Tetragonal ZrGaCd2 from first principles

This crystal was derived from ZrGaAl2 (I4/mmm) by replacing Al by Tl, then replacing Tl by Cd.

How was it computed?
Structure relaxed by r2SCAN in a DFT program. Relaxed separately: the hybrid HSE06, PBEsol and the machine-learned potential PET-OMAD-S.

Computing times, on virtual CPUs of a shared Intel Xeon server
Method | k-points | One run
r2SCAN | 9×9×9 | 78 s on 1 CPU
PBEsol | 9×9×9 | 78 s on 1 CPU
r2SCAN (second run) | 9×9×9 | 40 s on 1 CPU
HSE06 | 7×7×7 | 69 s on 4 CPUs
PET-OMAD-S | n/a | under 1 s on 1 CPU
One run is the wall time to compute the 4-atom cell from scratch, at fixed geometry with those k-points, plus any analysis of its bands, orbitals and charges, which differs between methods.

A machine-learned potential finds that this structure, once disturbed, distorts and gains at least 24 meV per atom. HSE06 tends to make a metal's bands too wide and its moments too large, so a GGA is often nearer to measurement. The density of states is a broadened average over interpolated bands, and can be 20% or more from the value at the Fermi level itself.

What does the calculation predict?
Property | Method and value
Formation energy (eV/atom) | r2SCAN gives −0.169, HSE06 gives −0.158, PBEsol gives −0.182, PET-OMAD-S gives −0.190
Volume per atom (Å³) | r2SCAN gives 20.31, HSE06 gives 20.53, PBEsol gives 19.58, PET-OMAD-S gives 19.62
Bulk modulus (GPa) | PBEsol gives 90, PET-OMAD-S gives 87
Density of states at E_F (states/eV per atom) | r2SCAN gives 0.79, HSE06 gives 0.65, PBEsol gives 0.76
Shear modulus (GPa) | PBEsol gives 25, PET-OMAD-S gives 18
Highest phonon at Γ (cm⁻¹) | r2SCAN gives 193, HSE06 gives 193, PBEsol gives 191, PET-OMAD-S gives 200

It has no band gap in r2SCAN, and the states at the Fermi level are mainly Zr d. It has none in HSE06 either.

What is known of its stability?
At 0 K, r2SCAN finds no imaginary vibration at the zone centre, though HSE06 finds it unstable against strain.

Where are the atoms?
The crystal is tetragonal (I4/mmm). Its primitive cell in extended XYZ format, in Å:
4
Lattice="-4.0524 0 0 0 4.0524 0 2.0262 -2.0262 -4.9469" pbc="T T T"
Cd -2.026 0 -2.473
Cd 0 2.026 -2.473
Ga -2.026 2.026 0
Zr 0 0 0